Relaxed structures: ScAlN2

In ScAlN2, one Sc atom in 12 (site 1 of 2) was replaced by Ti, Sn or Hf. All runs used one cell of 48 atoms, in which the atoms and the lattice relaxed.

ScAlN2 (P-3m1), relaxed in r2SCAN+rVV10:
{"group": "P-3m1", "cell": {"a": 3.022, "c": 14.825}, "sites": [["Al", "1a", 0, 0, 0], ["Al", "2d", "1/3", "2/3", 0.8439], ["N", "2c", 0, 0, 0.2318], ["N", "2d", "1/3", "2/3", 0.0778], ["N", "2d", "1/3", "2/3", 0.5893], ["Sc", "1b", 0, 0, 0.5], ["Sc", "2d", "1/3", "2/3", 0.3213]]}

Ti substituting for Sc (site 1 of 2) in ScAlN2 (P-3m1), 1 in 12, spin-polarized, relaxed in r2SCAN:
{"group": "P3m1", "cell": {"a": 6.031, "c": 14.819}, "sites": [["Al", "1a", 0, 0, 0.8434], ["Al", "1b", "1/3", "2/3", 0.1544], ["Al", "1c", "2/3", "1/3", 0.0002], ["Al", "3d", 0.0001, 0.5, 0.8435], ["Al", "3d", 0.1664, 0.3329, 0.9998], ["Al", "3d", 0.3318, 0.1659, 0.1571], ["N", "1a", 0, 0, 0.0787], ["N", "1a", 0, 0, 0.589], ["N", "1b", "1/3", "2/3", 0.41], ["N", "1b", "1/3", "2/3", 0.9228], ["N", "1c", "2/3", "1/3", 0.2313], ["N", "1c", "2/3", "1/3", 0.7688], ["N", "3d", 0.002, 0.501, 0.0793], ["N", "3d", 0.1621, 0.3241, 0.234], ["N", "3d", 0.1667, 0.3333, 0.7687], ["N", "3d", 0.3238, 0.1619, 0.4071], ["N", "3d", 0.3336, 0.1668, 0.9233], ["N", "3d", 0.5006, 0.0011, 0.5882], ["Sc", "1b", "1/3", "2/3", 0.6778], ["Sc", "1c", "2/3", "1/3", 0.499], ["Sc", "3d", 0.0011, 0.5006, 0.3208], ["Sc", "3d", 0.1669, 0.3338, 0.4998], ["Sc", "3d", 0.3334, 0.1667, 0.6778], ["Ti", "1a", 0, 0, 0.327]]}

Ti substituting for Sc (site 1 of 2) in ScAlN2 (P-3m1), 1 in 12, spin-polarized, relaxed in PBE:
{"group": "P3m1", "cell": {"a": 6.065, "c": 14.89}, "sites": [["Al", "1a", 0, 0, 0.8428], ["Al", "1b", "1/3", "2/3", 0.1549], ["Al", "1c", "2/3", "1/3", 0.0002], ["Al", "3d", 0, 0.5, 0.8429], ["Al", "3d", 0.1665, 0.3329, 0.9998], ["Al", "3d", 0.3317, 0.1659, 0.1576], ["N", "1a", 0, 0, 0.079], ["N", "1a", 0, 0, 0.5887], ["N", "1b", "1/3", "2/3", 0.4102], ["N", "1b", "1/3", "2/3", 0.9226], ["N", "1c", "2/3", "1/3", 0.232], ["N", "1c", "2/3", "1/3", 0.7681], ["N", "3d", 0.002, 0.501, 0.0796], ["N", "3d", 0.162, 0.3241, 0.2347], ["N", "3d", 0.1667, 0.3333, 0.768], ["N", "3d", 0.3238, 0.1619, 0.4074], ["N", "3d", 0.3337, 0.1668, 0.923], ["N", "3d", 0.5005, 0.0011, 0.5879], ["Sc", "1b", "1/3", "2/3", 0.6774], ["Sc", "1c", "2/3", "1/3", 0.499], ["Sc", "3d", 0.0012, 0.5006, 0.3212], ["Sc", "3d", 0.1669, 0.3339, 0.4998], ["Sc", "3d", 0.3334, 0.1667, 0.6773], ["Ti", "1a", 0, 0, 0.3276]]}

Ti substituting for Sc (site 1 of 2) in ScAlN2 (P-3m1), 1 in 12, spin-polarized, relaxed in r2SCAN+rVV10:
{"group": "P3m1", "cell": {"a": 6.021, "c": 14.796}, "sites": [["Al", "1a", 0, 0, 0.8434], ["Al", "1b", "1/3", "2/3", 0.1545], ["Al", "1c", "2/3", "1/3", 0.0002], ["Al", "3d", 0, 0.5, 0.8435], ["Al", "3d", 0.1665, 0.3329, 0.9998], ["Al", "3d", 0.3319, 0.1659, 0.1571], ["N", "1a", 0, 0, 0.0787], ["N", "1a", 0, 0, 0.5889], ["N", "1b", "1/3", "2/3", 0.41], ["N", "1b", "1/3", "2/3", 0.9228], ["N", "1c", "2/3", "1/3", 0.2313], ["N", "1c", "2/3", "1/3", 0.7687], ["N", "3d", 0.002, 0.501, 0.0793], ["N", "3d", 0.1621, 0.3241, 0.234], ["N", "3d", 0.1667, 0.3333, 0.7686], ["N", "3d", 0.3239, 0.1619, 0.4071], ["N", "3d", 0.3337, 0.1668, 0.9233], ["N", "3d", 0.5006, 0.0011, 0.5881], ["Sc", "1b", "1/3", "2/3", 0.6778], ["Sc", "1c", "2/3", "1/3", 0.4989], ["Sc", "3d", 0.0011, 0.5005, 0.3208], ["Sc", "3d", 0.1669, 0.3338, 0.4998], ["Sc", "3d", 0.3334, 0.1667, 0.6778], ["Ti", "1a", 0, 0, 0.3268]]}

Sn substituting for Sc (site 1 of 2) in ScAlN2 (P-3m1), 1 in 12, relaxed in r2SCAN:
{"group": "P3m1", "cell": {"a": 6.049, "c": 14.898}, "sites": [["Al", "1a", 0, 0, 0.8427], ["Al", "1b", "1/3", "2/3", 0.1528], ["Al", "1c", "2/3", "1/3", 0.9982], ["Al", "3d", 0, 0.5, 0.843], ["Al", "3d", 0.166, 0.3321, 0.9986], ["Al", "3d", 0.3352, 0.1676, 0.1545], ["N", "1a", 0, 0, 0.0772], ["N", "1a", 0, 0, 0.5896], ["N", "1b", "1/3", "2/3", 0.4094], ["N", "1b", "1/3", "2/3", 0.9231], ["N", "1c", "2/3", "1/3", 0.2315], ["N", "1c", "2/3", "1/3", 0.7694], ["N", "3d", 0.0013, 0.5006, 0.0786], ["N", "3d", 0.1642, 0.3283, 0.2309], ["N", "3d", 0.1667, 0.3334, 0.7694], ["N", "3d", 0.334, 0.167, 0.9231], ["N", "3d", 0.3342, 0.1671, 0.41], ["N", "3d", 0.5003, 0.0006, 0.5894], ["Sc", "1b", "1/3", "2/3", 0.6787], ["Sc", "1c", "2/3", "1/3", 0.5015], ["Sc", "3d", 0.1676, 0.3353, 0.5024], ["Sc", "3d", 0.3333, 0.1667, 0.6784], ["Sc", "3d", 0.5001, 0.0002, 0.3225], ["Sn", "1a", 0, 0, 0.3238]]}

Sn substituting for Sc (site 1 of 2) in ScAlN2 (P-3m1), 1 in 12, relaxed in PBE:
{"group": "P3m1", "cell": {"a": 6.086, "c": 14.976}, "sites": [["Al", "1a", 0, 0, 0.8421], ["Al", "1b", "1/3", "2/3", 0.153], ["Al", "1c", "2/3", "1/3", 0.9981], ["Al", "3d", 0, 0.5, 0.8424], ["Al", "3d", 0.166, 0.332, 0.9985], ["Al", "3d", 0.3352, 0.1676, 0.1549], ["N", "1a", 0, 0, 0.0773], ["N", "1a", 0, 0, 0.5895], ["N", "1b", "1/3", "2/3", 0.4096], ["N", "1b", "1/3", "2/3", 0.9228], ["N", "1c", "2/3", "1/3", 0.2322], ["N", "1c", "2/3", "1/3", 0.7687], ["N", "3d", 0.0012, 0.5006, 0.0787], ["N", "3d", 0.1646, 0.3292, 0.2312], ["N", "3d", 0.1667, 0.3333, 0.7687], ["N", "3d", 0.334, 0.167, 0.9228], ["N", "3d", 0.3355, 0.1677, 0.4107], ["N", "3d", 0.5002, 0.0004, 0.5894], ["Sc", "1b", "1/3", "2/3", 0.6783], ["Sc", "1c", "2/3", "1/3", 0.5018], ["Sc", "3d", 0.1677, 0.3353, 0.5025], ["Sc", "3d", 0.3333, 0.1666, 0.678], ["Sc", "3d", 0.5001, 0.0002, 0.323], ["Sn", "1a", 0, 0, 0.3244]]}

Sn substituting for Sc (site 1 of 2) in ScAlN2 (P-3m1), 1 in 12, relaxed in r2SCAN+rVV10:
{"group": "P3m1", "cell": {"a": 6.039, "c": 14.874}, "sites": [["Al", "1a", 0, 0, 0.8427], ["Al", "1b", "1/3", "2/3", 0.1529], ["Al", "1c", "2/3", "1/3", 0.9982], ["Al", "3d", 0, 0.5, 0.843], ["Al", "3d", 0.1661, 0.3322, 0.9986], ["Al", "3d", 0.3352, 0.1676, 0.1545], ["N", "1a", 0, 0, 0.0773], ["N", "1a", 0, 0, 0.5896], ["N", "1b", "1/3", "2/3", 0.4094], ["N", "1b", "1/3", "2/3", 0.9231], ["N", "1c", "2/3", "1/3", 0.2315], ["N", "1c", "2/3", "1/3", 0.7694], ["N", "3d", 0.0012, 0.5006, 0.0786], ["N", "3d", 0.1642, 0.3284, 0.231], ["N", "3d", 0.1667, 0.3334, 0.7693], ["N", "3d", 0.3339, 0.167, 0.9231], ["N", "3d", 0.3343, 0.1672, 0.41], ["N", "3d", 0.5003, 0.0006, 0.5894], ["Sc", "1b", "1/3", "2/3", 0.6787], ["Sc", "1c", "2/3", "1/3", 0.5015], ["Sc", "3d", 0.1676, 0.3352, 0.5023], ["Sc", "3d", 0.3333, 0.1667, 0.6784], ["Sc", "3d", 0.5001, 0.0002, 0.3225], ["Sn", "1a", 0, 0, 0.3238]]}

Hf substituting for Sc (site 1 of 2) in ScAlN2 (P-3m1), 1 in 12, relaxed in r2SCAN:
{"group": "P3m1", "cell": {"a": 6.054, "c": 14.869}, "sites": [["Al", "1a", 0, 0, 0.8431], ["Al", "1b", "1/3", "2/3", 0.1551], ["Al", "1c", "2/3", "1/3", 0.9984], ["Al", "3d", 0.0002, 0.5001, 0.8431], ["Al", "3d", 0.1665, 0.333, 0.9991], ["Al", "3d", 0.3365, 0.1683, 0.1548], ["Hf", "1a", 0, 0, 0.3228], ["N", "1a", 0, 0, 0.0783], ["N", "1a", 0, 0, 0.5896], ["N", "1b", "1/3", "2/3", 0.4104], ["N", "1b", "1/3", "2/3", 0.9229], ["N", "1c", "2/3", "1/3", 0.2309], ["N", "1c", "2/3", "1/3", 0.769], ["N", "3d", 0.0008, 0.5004, 0.0784], ["N", "3d", 0.1657, 0.3313, 0.2321], ["N", "3d", 0.1667, 0.3333, 0.769], ["N", "3d", 0.3307, 0.1653, 0.4092], ["N", "3d", 0.3336, 0.1668, 0.923], ["N", "3d", 0.5002, 0.0004, 0.5893], ["Sc", "1b", "1/3", "2/3", 0.6785], ["Sc", "1c", "2/3", "1/3", 0.5009], ["Sc", "3d", 0.0003, 0.5002, 0.3223], ["Sc", "3d", 0.1673, 0.3347, 0.5014], ["Sc", "3d", 0.3333, 0.1667, 0.6782]]}

Hf substituting for Sc (site 1 of 2) in ScAlN2 (P-3m1), 1 in 12, relaxed in PBE:
{"group": "P3m1", "cell": {"a": 6.09, "c": 14.941}, "sites": [["Al", "1a", 0, 0, 0.8425], ["Al", "1b", "1/3", "2/3", 0.1556], ["Al", "1c", "2/3", "1/3", 0.9984], ["Al", "3d", 0.0002, 0.5001, 0.8426], ["Al", "3d", 0.1665, 0.3331, 0.9991], ["Al", "3d", 0.3366, 0.1683, 0.1553], ["Hf", "1a", 0, 0, 0.3232], ["N", "1a", 0, 0, 0.0786], ["N", "1a", 0, 0, 0.5894], ["N", "1b", "1/3", "2/3", 0.4106], ["N", "1b", "1/3", "2/3", 0.9226], ["N", "1c", "2/3", "1/3", 0.2316], ["N", "1c", "2/3", "1/3", 0.7683], ["N", "3d", 0.0008, 0.5004, 0.0786], ["N", "3d", 0.1658, 0.3317, 0.2327], ["N", "3d", 0.1667, 0.3333, 0.7683], ["N", "3d", 0.331, 0.1655, 0.4096], ["N", "3d", 0.3336, 0.1668, 0.9227], ["N", "3d", 0.5002, 0.0004, 0.5891], ["Sc", "1b", "1/3", "2/3", 0.678], ["Sc", "1c", "2/3", "1/3", 0.5009], ["Sc", "3d", 0.0003, 0.5002, 0.3228], ["Sc", "3d", 0.1673, 0.3347, 0.5014], ["Sc", "3d", 0.3333, 0.1666, 0.6777]]}

Hf substituting for Sc (site 1 of 2) in ScAlN2 (P-3m1), 1 in 12, relaxed in r2SCAN+rVV10:
{"group": "P3m1", "cell": {"a": 6.044, "c": 14.846}, "sites": [["Al", "1a", 0, 0, 0.8431], ["Al", "1b", "1/3", "2/3", 0.1551], ["Al", "1c", "2/3", "1/3", 0.9985], ["Al", "3d", 0.0002, 0.5001, 0.8431], ["Al", "3d", 0.1665, 0.3331, 0.9992], ["Al", "3d", 0.3365, 0.1682, 0.1548], ["Hf", "1a", 0, 0, 0.3228], ["N", "1a", 0, 0, 0.0783], ["N", "1a", 0, 0, 0.5896], ["N", "1b", "1/3", "2/3", 0.4104], ["N", "1b", "1/3", "2/3", 0.9229], ["N", "1c", "2/3", "1/3", 0.231], ["N", "1c", "2/3", "1/3", 0.769], ["N", "3d", 0.0007, 0.5004, 0.0784], ["N", "3d", 0.1657, 0.3314, 0.2321], ["N", "3d", 0.1667, 0.3333, 0.769], ["N", "3d", 0.3307, 0.1654, 0.4092], ["N", "3d", 0.3336, 0.1668, 0.923], ["N", "3d", 0.5002, 0.0004, 0.5893], ["Sc", "1b", "1/3", "2/3", 0.6784], ["Sc", "1c", "2/3", "1/3", 0.5009], ["Sc", "3d", 0.0003, 0.5001, 0.3223], ["Sc", "3d", 0.1673, 0.3347, 0.5014], ["Sc", "3d", 0.3333, 0.1667, 0.6782]]}
